Tetragonal SrCaAu4O8 from first principles

This crystal was modelled from SrAu2O4 (I41/a) by replacing 50% of the Sr by Ca in an ordered pattern.

The geometry is from PBEsol (our DFT code, 420 eV cutoff) under symmetry constraints. Single-point runs followed with the hybrid HSE06@PBE (GPAW). Values from the machine-learned potential MACE-MPA-0 follow a separate relaxation.

Computing times, on virtual CPUs of a shared Intel Xeon (Granite Rapids) server
Method | k-points | One run
PBEsol (our DFT code) | 5×5×5 | 51 s on 1 CPU
mBJ (VASP) | 5×5×5 | not given
HSE06@PBE (GPAW) | 3×3×3 | not given
MACE-MPA-0 | n/a | under 1 s on 1 CPU
One run is the wall time to compute the 14-atom cell from scratch, at fixed geometry with those k-points, plus any analysis of its bands, orbitals and charges, which differs between methods.

The HSE06@PBE k-mesh misses a band edge, which was reached by a step of 0.21 eV along the PBEsol bands. In PBEsol, the conduction edge lies off the points of symmetry and was only roughly located, which at times puts the electron mass 10% or more off.

Band gap (eV): PBEsol gives 1.67, HSE06@PBE gives 3.28
Formation energy (eV/atom): PBEsol gives −1.169, MACE-MPA-0 gives −1.202
Volume per atom (Å³): PBEsol gives 13.32, MACE-MPA-0 gives 14.10
Bulk modulus (GPa): PBEsol gives 108, MACE-MPA-0 gives 88
Harmonic-mean electron mass (m_e): PBEsol gives 2.090

In PBEsol the gap is nearly direct; the valence edge is mainly O p and Au d; the conduction edge is mainly O p and Au d. mBJ in the program VASP disagrees on the harmonic-mean electron mass, giving 3.545 m_e. Local-orbital revPBE in the program SIESTA disagrees on the harmonic-mean electron mass, giving 3.094 m_e.

At 0 K, PBEsol finds no imaginary vibration at the zone centre. Its PBEsol energy of mixing from SrAu2O4 and CaAu2O4 in the I41/a structure is +3 meV/atom.

{"space_group": "I-4 (No. 82)", "abc_angstrom": [6.079, 6.079, 10.096], "angles": [90, 90, 90], "sites": [["O", "8g", 0.2134, 0.1637, 0.2025], ["O", "8g", 0.1453, 0.2902, 0.45], ["Ca", "2c", 0, 0.5, 0.25], ["Sr", "2a", 0, 0, 0], ["Au", "8g", 0.2484, 0.0044, 0.3748]]}